Orthorhombic Pd2SeO from first principles

This crystal was modelled from CuO (C2/c) by replacing Cu by Ni, then replacing Ni by Pd, then replacing 50% of the O by Se in an ordered pattern.

VASP relaxed the cell in PBEsol, with PBE PAW potentials (O, Se, Pd), a 520 eV cutoff, Gaussian smearing of 0.1 eV. That geometry also served for r2SCAN (VASP). A copy was also relaxed with the machine-learned potential MACE-MPA-0.

Computing times, on virtual CPUs of a shared server
Method | k-points | One run
PBEsol (VASP) | 9×9×9 | 4.3 min on 1 CPU
r2SCAN (VASP) | 9×9×9 | 3.5 min on 4 CPUs
MACE-MPA-0 | n/a | under 1 s on 1 CPU
One run is the wall time to compute the 8-atom cell from scratch, at fixed geometry with those k-points, plus any analysis of its bands, orbitals and charges, which differs between methods.

The density of states is a broadened average over interpolated bands, and can be 20% or more from the value at the Fermi level itself. The orbitals' densities at the program's own Fermi level add up to more than the PBEsol density of states. Two such values in three are over 10% too low, and some by half.

Method | Formation energy (eV/atom) | Volume per atom (Å³) | Bulk modulus (GPa) | Density of states within 0.4 eV of E_F (states/eV per atom)
PBEsol | −0.230 | 16.34 | n/a | 0.41
MACE-MPA-0 | −0.290 | 16.82 | 101 | n/a
r2SCAN | n/a | n/a | n/a | 0.32

It has no band gap in PBEsol.

At 0 K, MACE-MPA-0 finds no imaginary vibration in a supercell of 64 atoms. Its PBEsol energy of mixing from PdO and PdSe in the P42/mmc structure is +175 meV/atom.

The crystal is orthorhombic (Fmmm). Its primitive cell in POSCAR format:
Pd2SeO
1.0
4.6228 -0.0192 0.0996
0.0192 -4.6239 0.0004
-2.1894 2.3216 -6.1624
O Se Pd
2 2 4
Direct
0.3892 0.8892 0.7785
0.1108 0.6108 0.2215
0.8651 0.3651 0.7302
0.6349 0.1349 0.2698
0.0374 0.9626 0.5
0.4626 0.5374 0.5
0.25 0.75 0
0.75 0.25 0